Relaxed structures: Pb2TiNbO6

Biaxial strain was applied to Pb2TiNbO6 in the (001) plane. Positive strain is tensile. The atoms and the rest of the lattice relaxed, so that the only stress is the imposed one.

Pb2TiNbO6 (P4/mmm), relaxed in r2SCAN+rVV10+SOC (our DFT code):
{"group": "P4/mmm", "cell": {"a": 3.991, "c": 7.975}, "sites": [["Nb", "1d", 0.5, 0.5, 0.5], ["O", "2e", 0, 0.5, 0.5], ["O", "2f", 0, 0.5, 0], ["O", "2h", 0.5, 0.5, 0.2476], ["Pb", "2g", 0, 0, 0.2311], ["Ti", "1c", 0.5, 0.5, 0]]}

Pb2TiNbO6 (P4/mmm), relaxed in SCAN+rVV10 (VASP):
{"group": "P4/mmm", "cell": {"a": 3.991, "c": 7.976}, "sites": [["Nb", "1d", 0.5, 0.5, 0.5], ["O", "2e", 0, 0.5, 0.5], ["O", "2f", 0, 0.5, 0], ["O", "2h", 0.5, 0.5, 0.2476], ["Pb", "2g", 0, 0, 0.2315], ["Ti", "1c", 0.5, 0.5, 0]]}

Pb2TiNbO6 (P4/mmm), relaxed in HISS (our DFT code):
{"group": "P4/mmm", "cell": {"a": 3.974, "c": 7.935}, "sites": [["Nb", "1d", 0.5, 0.5, 0.5], ["O", "2e", 0, 0.5, 0.5], ["O", "2f", 0, 0.5, 0], ["O", "2h", 0.5, 0.5, 0.2474], ["Pb", "2g", 0, 0, 0.2333], ["Ti", "1c", 0.5, 0.5, 0]]}

Pb2TiNbO6 (P4/mmm), -1% biaxial strain in the (001) plane, relaxed in r2SCAN (our DFT code):
{"group": "P4/mmm", "cell": {"a": 3.962, "c": 8.059}, "sites": [["Nb", "1d", 0.5, 0.5, 0.5], ["O", "2e", 0, 0.5, 0.5], ["O", "2f", 0, 0.5, 0], ["O", "2h", 0.5, 0.5, 0.2478], ["Pb", "2g", 0, 0, 0.2311], ["Ti", "1c", 0.5, 0.5, 0]]}

Pb2TiNbO6 (P4/mmm), -1% biaxial strain in the (001) plane, relaxed in PBEsol (our DFT code):
{"group": "P4/mmm", "cell": {"a": 3.945, "c": 8.02}, "sites": [["Nb", "1d", 0.5, 0.5, 0.5], ["O", "2e", 0, 0.5, 0.5], ["O", "2f", 0, 0.5, 0], ["O", "2h", 0.5, 0.5, 0.2476], ["Pb", "2g", 0, 0, 0.2314], ["Ti", "1c", 0.5, 0.5, 0]]}

Pb2TiNbO6 (P4/mmm), -1% biaxial strain in the (001) plane, relaxed in r2SCAN+rVV10+SOC (our DFT code):
{"group": "P4/mmm", "cell": {"a": 3.951, "c": 8.035}, "sites": [["Nb", "1d", 0.5, 0.5, 0.5], ["O", "2e", 0, 0.5, 0.5], ["O", "2f", 0, 0.5, 0], ["O", "2h", 0.5, 0.5, 0.2477], ["Pb", "2g", 0, 0, 0.2311], ["Ti", "1c", 0.5, 0.5, 0]]}

Pb2TiNbO6 (P4/mmm), -1% biaxial strain in the (001) plane, relaxed in SCAN+rVV10 (VASP):
{"group": "P4/mmm", "cell": {"a": 3.951, "c": 8.036}, "sites": [["Nb", "1d", 0.5, 0.5, 0.5], ["O", "2e", 0, 0.5, 0.5], ["O", "2f", 0, 0.5, 0], ["O", "2h", 0.5, 0.5, 0.2477], ["Pb", "2g", 0, 0, 0.2313], ["Ti", "1c", 0.5, 0.5, 0]]}

Pb2TiNbO6 (P4/mmm), -1% biaxial strain in the (001) plane, relaxed in HISS (our DFT code):
{"group": "P4/mmm", "cell": {"a": 3.935, "c": 7.995}, "sites": [["Nb", "1d", 0.5, 0.5, 0.5], ["O", "2e", 0, 0.5, 0.5], ["O", "2f", 0, 0.5, 0], ["O", "2h", 0.5, 0.5, 0.2475], ["Pb", "2g", 0, 0, 0.233], ["Ti", "1c", 0.5, 0.5, 0]]}

Pb2TiNbO6 (P4/mmm), -1% biaxial strain in the (001) plane, relaxed in HSE06 (our DFT code):
{"group": "P4/mmm", "cell": {"a": 3.948, "c": 8.026}, "sites": [["Nb", "1d", 0.5, 0.5, 0.5], ["O", "2e", 0, 0.5, 0.5], ["O", "2f", 0, 0.5, 0], ["O", "2h", 0.5, 0.5, 0.2474], ["Pb", "2g", 0, 0, 0.233], ["Ti", "1c", 0.5, 0.5, 0]]}

Pb2TiNbO6 (P4/mmm), +1% biaxial strain in the (001) plane, relaxed in r2SCAN (our DFT code):
{"group": "P4/mmm", "cell": {"a": 4.042, "c": 7.942}, "sites": [["Nb", "1d", 0.5, 0.5, 0.5], ["O", "2e", 0, 0.5, 0.5], ["O", "2f", 0, 0.5, 0], ["O", "2h", 0.5, 0.5, 0.2476], ["Pb", "2g", 0, 0, 0.2314], ["Ti", "1c", 0.5, 0.5, 0]]}

Pb2TiNbO6 (P4/mmm), +1% biaxial strain in the (001) plane, relaxed in PBEsol (our DFT code):
{"group": "P4/mmm", "cell": {"a": 4.024, "c": 7.907}, "sites": [["Nb", "1d", 0.5, 0.5, 0.5], ["O", "2e", 0, 0.5, 0.5], ["O", "2f", 0, 0.5, 0], ["O", "2h", 0.5, 0.5, 0.2474], ["Pb", "2g", 0, 0, 0.2315], ["Ti", "1c", 0.5, 0.5, 0]]}

Pb2TiNbO6 (P4/mmm), +1% biaxial strain in the (001) plane, relaxed in r2SCAN+rVV10+SOC (our DFT code):
{"group": "P4/mmm", "cell": {"a": 4.03, "c": 7.918}, "sites": [["Nb", "1d", 0.5, 0.5, 0.5], ["O", "2e", 0, 0.5, 0.5], ["O", "2f", 0, 0.5, 0], ["O", "2h", 0.5, 0.5, 0.2475], ["Pb", "2g", 0, 0, 0.2311], ["Ti", "1c", 0.5, 0.5, 0]]}

Pb2TiNbO6 (P4/mmm), +1% biaxial strain in the (001) plane, relaxed in SCAN+rVV10 (VASP):
{"group": "P4/mmm", "cell": {"a": 4.031, "c": 7.92}, "sites": [["Nb", "1d", 0.5, 0.5, 0.5], ["O", "2e", 0, 0.5, 0.5], ["O", "2f", 0, 0.5, 0], ["O", "2h", 0.5, 0.5, 0.2476], ["Pb", "2g", 0, 0, 0.2317], ["Ti", "1c", 0.5, 0.5, 0]]}

Pb2TiNbO6 (P4/mmm), +1% biaxial strain in the (001) plane, relaxed in HISS (our DFT code):
{"group": "P4/mmm", "cell": {"a": 4.014, "c": 7.881}, "sites": [["Nb", "1d", 0.5, 0.5, 0.5], ["O", "2e", 0, 0.5, 0.5], ["O", "2f", 0, 0.5, 0], ["O", "2h", 0.5, 0.5, 0.2472], ["Pb", "2g", 0, 0, 0.2334], ["Ti", "1c", 0.5, 0.5, 0]]}

Pb2TiNbO6 (P4/mmm), +1% biaxial strain in the (001) plane, relaxed in HSE06 (our DFT code):
{"group": "P4/mmm", "cell": {"a": 4.028, "c": 7.91}, "sites": [["Nb", "1d", 0.5, 0.5, 0.5], ["O", "2e", 0, 0.5, 0.5], ["O", "2f", 0, 0.5, 0], ["O", "2h", 0.5, 0.5, 0.2473], ["Pb", "2g", 0, 0, 0.2334], ["Ti", "1c", 0.5, 0.5, 0]]}

Pb2TiNbO6 (P4/mmm), +2% biaxial strain in the (001) plane, relaxed in r2SCAN (our DFT code):
{"group": "P4/mmm", "cell": {"a": 4.082, "c": 7.89}, "sites": [["Nb", "1d", 0.5, 0.5, 0.5], ["O", "2e", 0, 0.5, 0.5], ["O", "2f", 0, 0.5, 0], ["O", "2h", 0.5, 0.5, 0.2476], ["Pb", "2g", 0, 0, 0.2315], ["Ti", "1c", 0.5, 0.5, 0]]}

Pb2TiNbO6 (P4/mmm), +2% biaxial strain in the (001) plane, relaxed in PBEsol (our DFT code):
{"group": "P4/mmm", "cell": {"a": 4.064, "c": 7.856}, "sites": [["Nb", "1d", 0.5, 0.5, 0.5], ["O", "2e", 0, 0.5, 0.5], ["O", "2f", 0, 0.5, 0], ["O", "2h", 0.5, 0.5, 0.2473], ["Pb", "2g", 0, 0, 0.2316], ["Ti", "1c", 0.5, 0.5, 0]]}

Pb2TiNbO6 (P4/mmm), +2% biaxial strain in the (001) plane, relaxed in r2SCAN+rVV10+SOC (our DFT code):
{"group": "P4/mmm", "cell": {"a": 4.07, "c": 7.865}, "sites": [["Nb", "1d", 0.5, 0.5, 0.5], ["O", "2e", 0, 0.5, 0.5], ["O", "2f", 0, 0.5, 0], ["O", "2h", 0.5, 0.5, 0.2475], ["Pb", "2g", 0, 0, 0.2311], ["Ti", "1c", 0.5, 0.5, 0]]}

Pb2TiNbO6 (P4/mmm), +2% biaxial strain in the (001) plane, relaxed in SCAN+rVV10 (VASP):
{"group": "P4/mmm", "cell": {"a": 4.071, "c": 7.868}, "sites": [["Nb", "1d", 0.5, 0.5, 0.5], ["O", "2e", 0, 0.5, 0.5], ["O", "2f", 0, 0.5, 0], ["O", "2h", 0.5, 0.5, 0.2476], ["Pb", "2g", 0, 0, 0.2318], ["Ti", "1c", 0.5, 0.5, 0]]}

Pb2TiNbO6 (P4/mmm), +2% biaxial strain in the (001) plane, relaxed in HISS (our DFT code):
{"group": "P4/mmm", "cell": {"a": 4.054, "c": 7.831}, "sites": [["Nb", "1d", 0.5, 0.5, 0.5], ["O", "2e", 0, 0.5, 0.5], ["O", "2f", 0, 0.5, 0], ["O", "2h", 0.5, 0.5, 0.2471], ["Pb", "2g", 0, 0, 0.2335], ["Ti", "1c", 0.5, 0.5, 0]]}

Pb2TiNbO6 (P4/mmm), +2% biaxial strain in the (001) plane, relaxed in HSE06 (our DFT code):
{"group": "P4/mmm", "cell": {"a": 4.068, "c": 7.859}, "sites": [["Nb", "1d", 0.5, 0.5, 0.5], ["O", "2e", 0, 0.5, 0.5], ["O", "2f", 0, 0.5, 0], ["O", "2h", 0.5, 0.5, 0.2472], ["Pb", "2g", 0, 0, 0.2335], ["Ti", "1c", 0.5, 0.5, 0]]}

Pb2TiNbO6 (P4/mmm), +2% biaxial strain in the (001) plane, other dimensions held, relaxed in r2SCAN (our DFT code):
{"group": "P4/mmm", "cell": {"a": 4.082, "c": 7.998}, "sites": [["Nb", "1d", 0.5, 0.5, 0.5], ["O", "2e", 0, 0.5, 0.5], ["O", "2f", 0, 0.5, 0], ["O", "2h", 0.5, 0.5, 0.248], ["Pb", "2g", 0, 0, 0.2307], ["Ti", "1c", 0.5, 0.5, 0]]}

Pb2TiNbO6 (P4/mmm), +2% biaxial strain in the (001) plane, other dimensions held, relaxed in PBEsol (our DFT code):
{"group": "P4/mmm", "cell": {"a": 4.064, "c": 7.961}, "sites": [["Nb", "1d", 0.5, 0.5, 0.5], ["O", "2e", 0, 0.5, 0.5], ["O", "2f", 0, 0.5, 0], ["O", "2h", 0.5, 0.5, 0.2477], ["Pb", "2g", 0, 0, 0.2308], ["Ti", "1c", 0.5, 0.5, 0]]}

Pb2TiNbO6 (P4/mmm), +2% biaxial strain in the (001) plane, other dimensions held, relaxed in r2SCAN+rVV10+SOC (our DFT code):
{"group": "P4/mmm", "cell": {"a": 4.07, "c": 7.975}, "sites": [["Nb", "1d", 0.5, 0.5, 0.5], ["O", "2e", 0, 0.5, 0.5], ["O", "2f", 0, 0.5, 0], ["O", "2h", 0.5, 0.5, 0.2479], ["Pb", "2g", 0, 0, 0.2303], ["Ti", "1c", 0.5, 0.5, 0]]}

Pb2TiNbO6 (P4/mmm), +2% biaxial strain in the (001) plane, other dimensions held, relaxed in SCAN+rVV10 (VASP):
{"group": "P4/mmm", "cell": {"a": 4.071, "c": 7.976}, "sites": [["Nb", "1d", 0.5, 0.5, 0.5], ["O", "2e", 0, 0.5, 0.5], ["O", "2f", 0, 0.5, 0], ["O", "2h", 0.5, 0.5, 0.248], ["Pb", "2g", 0, 0, 0.2305], ["Ti", "1c", 0.5, 0.5, 0]]}

Pb2TiNbO6 (P4/mmm), +2% biaxial strain in the (001) plane, other dimensions held, relaxed in HISS (our DFT code):
{"group": "P4/mmm", "cell": {"a": 4.054, "c": 7.935}, "sites": [["Nb", "1d", 0.5, 0.5, 0.5], ["O", "2e", 0, 0.5, 0.5], ["O", "2f", 0, 0.5, 0], ["O", "2h", 0.5, 0.5, 0.2477], ["Pb", "2g", 0, 0, 0.2329], ["Ti", "1c", 0.5, 0.5, 0]]}

Pb2TiNbO6 (P4/mmm), +2% biaxial strain in the (001) plane, other dimensions held, relaxed in HSE06 (our DFT code):
{"group": "P4/mmm", "cell": {"a": 4.068, "c": 7.965}, "sites": [["Nb", "1d", 0.5, 0.5, 0.5], ["O", "2e", 0, 0.5, 0.5], ["O", "2f", 0, 0.5, 0], ["O", "2h", 0.5, 0.5, 0.2477], ["Pb", "2g", 0, 0, 0.2329], ["Ti", "1c", 0.5, 0.5, 0]]}
